Relaxed structures: WMoPAs3

In WMoPAs3, every W atom was replaced by Cr or Re. Each began in the structure of WMoPAs3, and the atoms and the lattice relaxed within its symmetry.

WMoPAs3 (Cm), relaxed in PBEsol:
{"group": "Cm", "cell": {"a": 8.904, "b": 3.257, "c": 7.624, "beta": 119.71}, "sites": [["As", "2a", 0.1007, 0.5, 0.8899], ["As", "2a", 0.1338, 0, 0.5264], ["As", "2a", 0.4065, 0, 0.1086], ["Mo", "2a", 0.1627, 0, 0.2098], ["P", "2a", 0.3491, 0.5, 0.4709], ["W", "2a", 0.3472, 0.5, 0.7944]]}

WMoPAs3 (Cm), relaxed in HSE06:
{"group": "Cm", "cell": {"a": 8.882, "b": 3.258, "c": 7.658, "beta": 119.97}, "sites": [["As", "2a", 0.0995, 0.5, 0.8907], ["As", "2a", 0.1326, 0, 0.5244], ["As", "2a", 0.4071, 0, 0.1077], ["Mo", "2a", 0.1639, 0, 0.2116], ["P", "2a", 0.3515, 0.5, 0.4723], ["W", "2a", 0.3455, 0.5, 0.7932]]}

CrMoPAs3 (Cm), relaxed in PBEsol:
{"group": "Cm", "cell": {"a": 8.77, "b": 3.192, "c": 7.443, "beta": 120.03}, "sites": [["As", "2a", 0.0948, 0.5, 0.8829], ["As", "2a", 0.142, 0, 0.5378], ["As", "2a", 0.4025, 0, 0.1007], ["Cr", "2a", 0.3461, 0.5, 0.7924], ["Mo", "2a", 0.1622, 0, 0.2067], ["P", "2a", 0.3523, 0.5, 0.4795]]}

CrMoPAs3 (Cm), relaxed in HSE06:
{"group": "Cm", "cell": {"a": 8.762, "b": 3.175, "c": 7.477, "beta": 120.28}, "sites": [["As", "2a", 0.0927, 0.5, 0.885], ["As", "2a", 0.1403, 0, 0.5353], ["As", "2a", 0.4038, 0, 0.0999], ["Cr", "2a", 0.3432, 0.5, 0.7896], ["Mo", "2a", 0.1641, 0, 0.2088], ["P", "2a", 0.3559, 0.5, 0.4814]]}

ReMoPAs3 (Cm), relaxed in HSE06:
{"group": "Cm", "cell": {"a": 8.789, "b": 3.282, "c": 7.596, "beta": 119.97}, "sites": [["As", "2a", 0.1012, 0.5, 0.893], ["As", "2a", 0.135, 0, 0.5278], ["As", "2a", 0.4074, 0, 0.1111], ["Mo", "2a", 0.16, 0, 0.2093], ["P", "2a", 0.3499, 0.5, 0.4712], ["Re", "2a", 0.3465, 0.5, 0.7877]]}

CrMoPAs3 (Cm), held on the lattice of WMoPAs3, relaxed in r2SCAN:
{"group": "Cm", "cell": {"a": 8.932, "b": 3.302, "c": 7.672, "beta": 119.85}, "sites": [["As", "2a", 0.094, 0.5, 0.8895], ["As", "2a", 0.1434, 0, 0.5374], ["As", "2a", 0.4039, 0, 0.0982], ["Cr", "2a", 0.3456, 0.5, 0.7899], ["Mo", "2a", 0.1616, 0, 0.208], ["P", "2a", 0.3515, 0.5, 0.477]]}

CrMoPAs3 (Cm), held on the lattice of WMoPAs3, relaxed in PBEsol:
{"group": "Cm", "cell": {"a": 8.904, "b": 3.257, "c": 7.624, "beta": 119.72}, "sites": [["As", "2a", 0.0946, 0.5, 0.8861], ["As", "2a", 0.1437, 0, 0.5383], ["As", "2a", 0.4033, 0, 0.0997], ["Cr", "2a", 0.347, 0.5, 0.7915], ["Mo", "2a", 0.1615, 0, 0.2073], ["P", "2a", 0.35, 0.5, 0.4771]]}

CrMoPAs3 (Cm), held on the lattice of WMoPAs3, relaxed in HSE06:
{"group": "Cm", "cell": {"a": 8.883, "b": 3.259, "c": 7.658, "beta": 119.99}, "sites": [["As", "2a", 0.0917, 0.5, 0.8878], ["As", "2a", 0.1416, 0, 0.5356], ["As", "2a", 0.4055, 0, 0.1001], ["Cr", "2a", 0.3436, 0.5, 0.7884], ["Mo", "2a", 0.1634, 0, 0.2093], ["P", "2a", 0.3542, 0.5, 0.4787]]}
